Relaxed structures: Ga4PAsSb2

A uniaxial stress strained Ga4PAsSb2 along [100]. Positive strain is tensile. Indices refer to the conventional cell of the ordered crystal (Pm). The atoms and the rest of the lattice relaxed, so that the only stress is the imposed one.

Ga4PAsSb2 (Pm), relaxed in PBEsol (GPAW):
{"group": "Pm", "cell": {"a": 5.813, "b": 4.142, "c": 8.295, "beta": 90.03}, "sites": [["As", "1b", 0.0005, 0.5, 0.737], ["Ga", "1a", 0.7293, 0, 0.2708], ["Ga", "1a", 0.7614, 0, 0.7326], ["Ga", "1b", 0.2294, 0.5, 0.9858], ["Ga", "1b", 0.2773, 0.5, 0.5108], ["P", "1a", 0.5004, 0, 0.5092], ["Sb", "1a", 0.5009, 0, 0.9947], ["Sb", "1b", 0.0007, 0.5, 0.259]]}

Ga4PAsSb2 (Pm), relaxed in r2SCAN (GPAW):
{"group": "Pm", "cell": {"a": 5.819, "b": 4.14, "c": 8.294, "beta": 90.03}, "sites": [["As", "1b", 0.0009, 0.5, 0.7373], ["Ga", "1a", 0.7293, 0, 0.2707], ["Ga", "1a", 0.7617, 0, 0.7325], ["Ga", "1b", 0.2294, 0.5, 0.9858], ["Ga", "1b", 0.2768, 0.5, 0.5112], ["P", "1a", 0.5011, 0, 0.5091], ["Sb", "1a", 0.5005, 0, 0.9944], ["Sb", "1b", 0.0004, 0.5, 0.259]]}

Ga4PAsSb2 (Pm), relaxed in PBE+D3 (SIESTA):
{"group": "Pm", "cell": {"a": 5.889, "b": 4.186, "c": 8.392, "beta": 90.04}, "sites": [["As", "1b", 0.0009, 0.5, 0.7365], ["Ga", "1a", 0.7276, 0, 0.2719], ["Ga", "1a", 0.761, 0, 0.7313], ["Ga", "1b", 0.2278, 0.5, 0.9858], ["Ga", "1b", 0.2794, 0.5, 0.5111], ["P", "1a", 0.501, 0, 0.5091], ["Sb", "1a", 0.5014, 0, 0.9944], ["Sb", "1b", 0.0008, 0.5, 0.2597]]}

Ga4PAsSb2 (Pm), -2.4% uniaxial strain along [100], relaxed in PBE (VASP):
{"group": "Pm", "cell": {"a": 5.753, "b": 4.219, "c": 8.465, "beta": 90.03}, "sites": [["As", "1b", 0.0005, 0.5, 0.7368], ["Ga", "1a", 0.7277, 0, 0.2731], ["Ga", "1a", 0.7609, 0, 0.7309], ["Ga", "1b", 0.2281, 0.5, 0.9847], ["Ga", "1b", 0.2787, 0.5, 0.5115], ["P", "1a", 0.5005, 0, 0.5092], ["Sb", "1a", 0.5021, 0, 0.9952], ["Sb", "1b", 0.0014, 0.5, 0.2586]]}

Ga4PAsSb2 (Pm), -2.4% uniaxial strain along [100], relaxed in PBEsol (GPAW):
{"group": "Pm", "cell": {"a": 5.674, "b": 4.175, "c": 8.361, "beta": 90.03}, "sites": [["As", "1b", 0.9999, 0.5, 0.7373], ["Ga", "1a", 0.7293, 0, 0.2712], ["Ga", "1a", 0.7613, 0, 0.7324], ["Ga", "1b", 0.2295, 0.5, 0.9855], ["Ga", "1b", 0.2774, 0.5, 0.511], ["P", "1a", 0.4995, 0, 0.509], ["Sb", "1a", 0.5019, 0, 0.9951], ["Sb", "1b", 0.0013, 0.5, 0.2585]]}

Ga4PAsSb2 (Pm), -2.4% uniaxial strain along [100], relaxed in r2SCAN (GPAW):
{"group": "Pm", "cell": {"a": 5.679, "b": 4.173, "c": 8.357, "beta": 90.02}, "sites": [["As", "1b", 0.0003, 0.5, 0.7376], ["Ga", "1a", 0.7292, 0, 0.271], ["Ga", "1a", 0.7616, 0, 0.7323], ["Ga", "1b", 0.2294, 0.5, 0.9855], ["Ga", "1b", 0.2769, 0.5, 0.5114], ["P", "1a", 0.5002, 0, 0.509], ["Sb", "1a", 0.5013, 0, 0.9947], ["Sb", "1b", 0.001, 0.5, 0.2586]]}

Ga4PAsSb2 (Pm), -2.4% uniaxial strain along [100], relaxed in PBE+D3 (SIESTA):
{"group": "Pm", "cell": {"a": 5.748, "b": 4.217, "c": 8.45, "beta": 90.04}, "sites": [["As", "1b", 0.0002, 0.5, 0.7365], ["Ga", "1a", 0.7276, 0, 0.2726], ["Ga", "1a", 0.761, 0, 0.7313], ["Ga", "1b", 0.2281, 0.5, 0.9852], ["Ga", "1b", 0.2797, 0.5, 0.5112], ["P", "1a", 0.5001, 0, 0.5093], ["Sb", "1a", 0.502, 0, 0.9948], ["Sb", "1b", 0.0013, 0.5, 0.2591]]}

Ga4PAsSb2 (Pm), -1.2% uniaxial strain along [100], relaxed in PBE (VASP):
{"group": "Pm", "cell": {"a": 5.824, "b": 4.203, "c": 8.433, "beta": 90.03}, "sites": [["As", "1b", 0.0008, 0.5, 0.7367], ["Ga", "1a", 0.7276, 0, 0.2728], ["Ga", "1a", 0.7611, 0, 0.7311], ["Ga", "1b", 0.228, 0.5, 0.9849], ["Ga", "1b", 0.2788, 0.5, 0.5114], ["P", "1a", 0.501, 0, 0.5093], ["Sb", "1a", 0.5016, 0, 0.995], ["Sb", "1b", 0.0011, 0.5, 0.2589]]}

Ga4PAsSb2 (Pm), -1.2% uniaxial strain along [100], relaxed in PBEsol (GPAW):
{"group": "Pm", "cell": {"a": 5.744, "b": 4.158, "c": 8.327, "beta": 90.03}, "sites": [["As", "1b", 0.0002, 0.5, 0.7371], ["Ga", "1a", 0.7293, 0, 0.271], ["Ga", "1a", 0.7613, 0, 0.7325], ["Ga", "1b", 0.2294, 0.5, 0.9857], ["Ga", "1b", 0.2774, 0.5, 0.5109], ["P", "1a", 0.5, 0, 0.5091], ["Sb", "1a", 0.5014, 0, 0.9949], ["Sb", "1b", 0.001, 0.5, 0.2587]]}

Ga4PAsSb2 (Pm), -1.2% uniaxial strain along [100], relaxed in r2SCAN (GPAW):
{"group": "Pm", "cell": {"a": 5.749, "b": 4.156, "c": 8.324, "beta": 90.03}, "sites": [["As", "1b", 0.0006, 0.5, 0.7374], ["Ga", "1a", 0.7293, 0, 0.2709], ["Ga", "1a", 0.7617, 0, 0.7324], ["Ga", "1b", 0.2294, 0.5, 0.9856], ["Ga", "1b", 0.2768, 0.5, 0.5113], ["P", "1a", 0.5007, 0, 0.509], ["Sb", "1a", 0.5009, 0, 0.9946], ["Sb", "1b", 0.0007, 0.5, 0.2588]]}

Ga4PAsSb2 (Pm), -1.2% uniaxial strain along [100], relaxed in PBE+D3 (SIESTA):
{"group": "Pm", "cell": {"a": 5.818, "b": 4.202, "c": 8.423, "beta": 90.05}, "sites": [["As", "1b", 0.0006, 0.5, 0.7365], ["Ga", "1a", 0.7275, 0, 0.2721], ["Ga", "1a", 0.761, 0, 0.7312], ["Ga", "1b", 0.2277, 0.5, 0.9856], ["Ga", "1b", 0.2798, 0.5, 0.5113], ["P", "1a", 0.5007, 0, 0.5091], ["Sb", "1a", 0.5017, 0, 0.9945], ["Sb", "1b", 0.0011, 0.5, 0.2596]]}

Ga4PAsSb2 (Pm), +1.2% uniaxial strain along [100], relaxed in PBE (VASP):
{"group": "Pm", "cell": {"a": 5.965, "b": 4.172, "c": 8.372, "beta": 90.04}, "sites": [["As", "1b", 0.0014, 0.5, 0.7364], ["Ga", "1a", 0.7277, 0, 0.2725], ["Ga", "1a", 0.7613, 0, 0.7314], ["Ga", "1b", 0.2278, 0.5, 0.9851], ["Ga", "1b", 0.2789, 0.5, 0.5112], ["P", "1a", 0.502, 0, 0.5094], ["Sb", "1a", 0.5006, 0, 0.9948], ["Sb", "1b", 0.0004, 0.5, 0.2593]]}

Ga4PAsSb2 (Pm), +1.2% uniaxial strain along [100], relaxed in PBEsol (GPAW):
{"group": "Pm", "cell": {"a": 5.883, "b": 4.125, "c": 8.271, "beta": 90.03}, "sites": [["As", "1b", 0.0009, 0.5, 0.7368], ["Ga", "1a", 0.729, 0, 0.2707], ["Ga", "1a", 0.7615, 0, 0.7327], ["Ga", "1b", 0.2289, 0.5, 0.986], ["Ga", "1b", 0.2775, 0.5, 0.5108], ["P", "1a", 0.5009, 0, 0.5093], ["Sb", "1a", 0.5007, 0, 0.9946], ["Sb", "1b", 0.0006, 0.5, 0.2592]]}

Ga4PAsSb2 (Pm), +1.2% uniaxial strain along [100], relaxed in r2SCAN (GPAW):
{"group": "Pm", "cell": {"a": 5.889, "b": 4.126, "c": 8.264, "beta": 90.03}, "sites": [["As", "1b", 0.0012, 0.5, 0.7372], ["Ga", "1a", 0.7293, 0, 0.2705], ["Ga", "1a", 0.7617, 0, 0.7326], ["Ga", "1b", 0.2294, 0.5, 0.9859], ["Ga", "1b", 0.2768, 0.5, 0.5111], ["P", "1a", 0.5015, 0, 0.5092], ["Sb", "1a", 0.5001, 0, 0.9944], ["Sb", "1b", 0.0001, 0.5, 0.2591]]}

Ga4PAsSb2 (Pm), +1.2% uniaxial strain along [100], relaxed in PBE+D3 (SIESTA):
{"group": "Pm", "cell": {"a": 5.96, "b": 4.169, "c": 8.362, "beta": 90.03}, "sites": [["As", "1b", 0.0012, 0.5, 0.7364], ["Ga", "1a", 0.7276, 0, 0.2717], ["Ga", "1a", 0.7611, 0, 0.7315], ["Ga", "1b", 0.2278, 0.5, 0.9859], ["Ga", "1b", 0.2793, 0.5, 0.5111], ["P", "1a", 0.5015, 0, 0.5092], ["Sb", "1a", 0.501, 0, 0.9943], ["Sb", "1b", 0.0006, 0.5, 0.2599]]}

Ga4PAsSb2 (Pm), +2.4% uniaxial strain along [100], relaxed in PBE (VASP):
{"group": "Pm", "cell": {"a": 6.036, "b": 4.159, "c": 8.344, "beta": 90.04}, "sites": [["As", "1b", 0.0017, 0.5, 0.7363], ["Ga", "1a", 0.7277, 0, 0.2722], ["Ga", "1a", 0.7613, 0, 0.7316], ["Ga", "1b", 0.2277, 0.5, 0.9853], ["Ga", "1b", 0.2789, 0.5, 0.5111], ["P", "1a", 0.5024, 0, 0.5094], ["Sb", "1a", 0.5001, 0, 0.9946], ["Sb", "1b", 0.0001, 0.5, 0.2595]]}

Ga4PAsSb2 (Pm), +2.4% uniaxial strain along [100], relaxed in PBEsol (GPAW):
{"group": "Pm", "cell": {"a": 5.953, "b": 4.11, "c": 8.247, "beta": 90.03}, "sites": [["As", "1b", 0.0013, 0.5, 0.7366], ["Ga", "1a", 0.7286, 0, 0.2705], ["Ga", "1a", 0.7616, 0, 0.7327], ["Ga", "1b", 0.2284, 0.5, 0.9861], ["Ga", "1b", 0.2776, 0.5, 0.5108], ["P", "1a", 0.5014, 0, 0.5094], ["Sb", "1a", 0.5005, 0, 0.9944], ["Sb", "1b", 0.0005, 0.5, 0.2594]]}

Ga4PAsSb2 (Pm), +2.4% uniaxial strain along [100], relaxed in r2SCAN (GPAW):
{"group": "Pm", "cell": {"a": 5.959, "b": 4.112, "c": 8.236, "beta": 90.03}, "sites": [["As", "1b", 0.0014, 0.5, 0.7372], ["Ga", "1a", 0.7294, 0, 0.2704], ["Ga", "1a", 0.7617, 0, 0.7328], ["Ga", "1b", 0.2294, 0.5, 0.986], ["Ga", "1b", 0.2767, 0.5, 0.511], ["P", "1a", 0.5018, 0, 0.5092], ["Sb", "1a", 0.4997, 0, 0.9943], ["Sb", "1b", 0.9998, 0.5, 0.2592]]}

Ga4PAsSb2 (Pm), +2.4% uniaxial strain along [100], relaxed in PBE+D3 (SIESTA):
{"group": "Pm", "cell": {"a": 6.03, "b": 4.154, "c": 8.333, "beta": 90.05}, "sites": [["As", "1b", 0.0014, 0.5, 0.7362], ["Ga", "1a", 0.7276, 0, 0.2716], ["Ga", "1a", 0.7611, 0, 0.7317], ["Ga", "1b", 0.2276, 0.5, 0.986], ["Ga", "1b", 0.2795, 0.5, 0.5109], ["P", "1a", 0.5019, 0, 0.5093], ["Sb", "1a", 0.5005, 0, 0.9942], ["Sb", "1b", 0.0004, 0.5, 0.2601]]}

Ga4PAsSb2 (Pm), +2.4% uniaxial strain along [100], other dimensions held, relaxed in PBE (VASP):
{"group": "Pm", "cell": {"a": 6.036, "b": 4.187, "c": 8.401, "beta": 90.04}, "sites": [["As", "1b", 0.0017, 0.5, 0.7366], ["Ga", "1a", 0.728, 0, 0.2722], ["Ga", "1a", 0.7611, 0, 0.7314], ["Ga", "1b", 0.2281, 0.5, 0.9853], ["Ga", "1b", 0.2785, 0.5, 0.5112], ["P", "1a", 0.5025, 0, 0.5092], ["Sb", "1a", 0.5001, 0, 0.9947], ["Sb", "1b", 0.0001, 0.5, 0.2593]]}

Ga4PAsSb2 (Pm), +2.4% uniaxial strain along [100], other dimensions held, relaxed in PBEsol (GPAW):
{"group": "Pm", "cell": {"a": 5.953, "b": 4.142, "c": 8.295, "beta": 90.03}, "sites": [["As", "1b", 0.0012, 0.5, 0.7369], ["Ga", "1a", 0.729, 0, 0.2705], ["Ga", "1a", 0.7615, 0, 0.7326], ["Ga", "1b", 0.2289, 0.5, 0.9861], ["Ga", "1b", 0.2774, 0.5, 0.5109], ["P", "1a", 0.5014, 0, 0.5091], ["Sb", "1a", 0.5003, 0, 0.9945], ["Sb", "1b", 0.0003, 0.5, 0.2593]]}

Ga4PAsSb2 (Pm), +2.4% uniaxial strain along [100], other dimensions held, relaxed in r2SCAN (GPAW):
{"group": "Pm", "cell": {"a": 5.959, "b": 4.141, "c": 8.294, "beta": 90.03}, "sites": [["As", "1b", 0.0014, 0.5, 0.7374], ["Ga", "1a", 0.7296, 0, 0.2704], ["Ga", "1a", 0.7615, 0, 0.7326], ["Ga", "1b", 0.2297, 0.5, 0.986], ["Ga", "1b", 0.2764, 0.5, 0.5111], ["P", "1a", 0.5019, 0, 0.509], ["Sb", "1a", 0.4997, 0, 0.9943], ["Sb", "1b", 0.9998, 0.5, 0.2591]]}

Ga4PAsSb2 (Pm), +2.4% uniaxial strain along [100], other dimensions held, relaxed in PBE+D3 (SIESTA):
{"group": "Pm", "cell": {"a": 6.03, "b": 4.186, "c": 8.392, "beta": 90.04}, "sites": [["As", "1b", 0.0015, 0.5, 0.7367], ["Ga", "1a", 0.7279, 0, 0.2715], ["Ga", "1a", 0.7609, 0, 0.7315], ["Ga", "1b", 0.228, 0.5, 0.9862], ["Ga", "1b", 0.279, 0.5, 0.5109], ["P", "1a", 0.502, 0, 0.509], ["Sb", "1a", 0.5005, 0, 0.9942], ["Sb", "1b", 0.0003, 0.5, 0.26]]}
